Relaxed structures: SrCaAgBi

In SrCaAgBi, one Ag atom in 8 was replaced by Cu, Pd or Cd. All runs used one cell of 32 atoms, in which the atoms and the lattice relaxed.

SrCaAgBi (F-43m), relaxed in r2SCAN+rVV10 (our DFT code):
{"group": "F-43m", "cell": {"a": 7.789}, "sites": [["Ag", "4d", 0.25, 0.25, 0.75], ["Bi", "4c", 0.25, 0.25, 0.25], ["Ca", "4b", 0, 0, 0.5], ["Sr", "4a", 0, 0, 0]]}

Cu substituting for Ag in SrCaAgBi (F-43m), 1 in 8, relaxed in r2SCAN (our DFT code):
{"group": "F-43m", "cell": {"a": 15.658}, "sites": [["Ag", "4c", 0.25, 0.25, 0.25], ["Ag", "24f", 0, 0, 0.2503], ["Bi", "4a", 0, 0, 0], ["Bi", "4b", 0, 0, 0.5], ["Bi", "24g", 0.0001, 0.25, 0.25], ["Ca", "16e", 0.1246, 0.1246, 0.3754], ["Ca", "16e", 0.1259, 0.1259, 0.8741], ["Cu", "4d", 0.25, 0.25, 0.75], ["Sr", "16e", 0.1248, 0.1248, 0.1248], ["Sr", "16e", 0.1261, 0.1261, 0.6261]]}

Cu substituting for Ag in SrCaAgBi (F-43m), 1 in 8, relaxed in PBEsol (our DFT code):
{"group": "F-43m", "cell": {"a": 15.454}, "sites": [["Ag", "4c", 0.25, 0.25, 0.25], ["Ag", "24f", 0, 0, 0.2503], ["Bi", "4a", 0, 0, 0], ["Bi", "4b", 0, 0, 0.5], ["Bi", "24g", 0.0002, 0.25, 0.25], ["Ca", "16e", 0.1246, 0.1246, 0.3754], ["Ca", "16e", 0.1258, 0.1258, 0.8742], ["Cu", "4d", 0.25, 0.25, 0.75], ["Sr", "16e", 0.1248, 0.1248, 0.1248], ["Sr", "16e", 0.1261, 0.1261, 0.6261]]}

Cu substituting for Ag in SrCaAgBi (F-43m), 1 in 8, relaxed in r2SCAN+rVV10 (our DFT code):
{"group": "F-43m", "cell": {"a": 15.554}, "sites": [["Ag", "4c", 0.25, 0.25, 0.25], ["Ag", "24f", 0, 0, 0.2503], ["Bi", "4a", 0, 0, 0], ["Bi", "4b", 0, 0, 0.5], ["Bi", "24g", 0.0001, 0.25, 0.25], ["Ca", "16e", 0.1246, 0.1246, 0.3754], ["Ca", "16e", 0.1258, 0.1258, 0.8742], ["Cu", "4d", 0.25, 0.25, 0.75], ["Sr", "16e", 0.1248, 0.1248, 0.1248], ["Sr", "16e", 0.1261, 0.1261, 0.6261]]}

Pd substituting for Ag in SrCaAgBi (F-43m), 1 in 8, relaxed in r2SCAN (our DFT code):
{"group": "F-43m", "cell": {"a": 15.608}, "sites": [["Ag", "4c", 0.25, 0.25, 0.25], ["Ag", "24f", 0, 0, 0.2509], ["Bi", "4a", 0, 0, 0], ["Bi", "4b", 0, 0, 0.5], ["Bi", "24g", 0.0024, 0.25, 0.25], ["Ca", "16e", 0.1247, 0.1247, 0.3753], ["Ca", "16e", 0.1294, 0.1294, 0.8706], ["Pd", "4d", 0.25, 0.25, 0.75], ["Sr", "16e", 0.124, 0.124, 0.124], ["Sr", "16e", 0.1276, 0.1276, 0.6276]]}

Pd substituting for Ag in SrCaAgBi (F-43m), 1 in 8, relaxed in PBEsol (our DFT code):
{"group": "F-43m", "cell": {"a": 15.403}, "sites": [["Ag", "4c", 0.25, 0.25, 0.25], ["Ag", "24f", 0, 0, 0.2508], ["Bi", "4a", 0, 0, 0], ["Bi", "4b", 0, 0, 0.5], ["Bi", "24g", 0.0022, 0.25, 0.25], ["Ca", "16e", 0.1247, 0.1247, 0.3753], ["Ca", "16e", 0.1289, 0.1289, 0.8711], ["Pd", "4d", 0.25, 0.25, 0.75], ["Sr", "16e", 0.1241, 0.1241, 0.1241], ["Sr", "16e", 0.1275, 0.1275, 0.6275]]}

Pd substituting for Ag in SrCaAgBi (F-43m), 1 in 8, relaxed in vdW-DF3-opt1 (Quantum ESPRESSO):
{"group": "F-43m", "cell": {"a": 15.397}, "sites": [["Ag", "4c", 0.25, 0.25, 0.25], ["Ag", "24f", 0, 0, 0.2508], ["Bi", "4a", 0, 0, 0], ["Bi", "4b", 0, 0, 0.5], ["Bi", "24g", 0.0023, 0.25, 0.25], ["Ca", "16e", 0.1247, 0.1247, 0.3753], ["Ca", "16e", 0.1289, 0.1289, 0.8711], ["Pd", "4d", 0.25, 0.25, 0.75], ["Sr", "16e", 0.1241, 0.1241, 0.1241], ["Sr", "16e", 0.1275, 0.1275, 0.6275]]}

Pd substituting for Ag in SrCaAgBi (F-43m), 1 in 8, relaxed in r2SCAN+rVV10 (our DFT code):
{"group": "F-43m", "cell": {"a": 15.502}, "sites": [["Ag", "4c", 0.25, 0.25, 0.25], ["Ag", "24f", 0, 0, 0.2508], ["Bi", "4a", 0, 0, 0], ["Bi", "4b", 0, 0, 0.5], ["Bi", "24g", 0.0024, 0.25, 0.25], ["Ca", "16e", 0.1247, 0.1247, 0.3753], ["Ca", "16e", 0.1291, 0.1291, 0.8709], ["Pd", "4d", 0.25, 0.25, 0.75], ["Sr", "16e", 0.124, 0.124, 0.124], ["Sr", "16e", 0.1276, 0.1276, 0.6276]]}

Cd substituting for Ag in SrCaAgBi (F-43m), 1 in 8, spin-polarized, relaxed in r2SCAN (our DFT code):
{"group": "F-43m", "cell": {"a": 15.718}, "sites": [["Ag", "4c", 0.25, 0.25, 0.25], ["Ag", "24f", 0, 0, 0.2495], ["Bi", "4a", 0, 0, 0], ["Bi", "4b", 0, 0, 0.5], ["Bi", "24g", 0.0018, 0.25, 0.75], ["Ca", "16e", 0.1228, 0.1228, 0.8772], ["Ca", "16e", 0.1257, 0.1257, 0.3743], ["Cd", "4d", 0.25, 0.25, 0.75], ["Sr", "16e", 0.1229, 0.1229, 0.6229], ["Sr", "16e", 0.1255, 0.1255, 0.1255]]}

Cd substituting for Ag in SrCaAgBi (F-43m), 1 in 8, spin-polarized, relaxed in PBEsol (our DFT code):
{"group": "F-43m", "cell": {"a": 15.512}, "sites": [["Ag", "4c", 0.25, 0.25, 0.25], ["Ag", "24f", 0, 0, 0.2495], ["Bi", "4a", 0, 0, 0], ["Bi", "4b", 0, 0, 0.5], ["Bi", "24g", 0.0019, 0.25, 0.75], ["Ca", "16e", 0.1228, 0.1228, 0.8772], ["Ca", "16e", 0.1256, 0.1256, 0.3744], ["Cd", "4d", 0.25, 0.25, 0.75], ["Sr", "16e", 0.1229, 0.1229, 0.6229], ["Sr", "16e", 0.1255, 0.1255, 0.1255]]}

Cd substituting for Ag in SrCaAgBi (F-43m), 1 in 8, spin-polarized, relaxed in r2SCAN+rVV10 (our DFT code):
{"group": "F-43m", "cell": {"a": 15.61}, "sites": [["Ag", "4c", 0.25, 0.25, 0.25], ["Ag", "24f", 0, 0, 0.2495], ["Bi", "4a", 0, 0, 0], ["Bi", "4b", 0, 0, 0.5], ["Bi", "24g", 0.0018, 0.25, 0.75], ["Ca", "16e", 0.1229, 0.1229, 0.8771], ["Ca", "16e", 0.1257, 0.1257, 0.3743], ["Cd", "4d", 0.25, 0.25, 0.75], ["Sr", "16e", 0.1229, 0.1229, 0.6229], ["Sr", "16e", 0.1255, 0.1255, 0.1255]]}
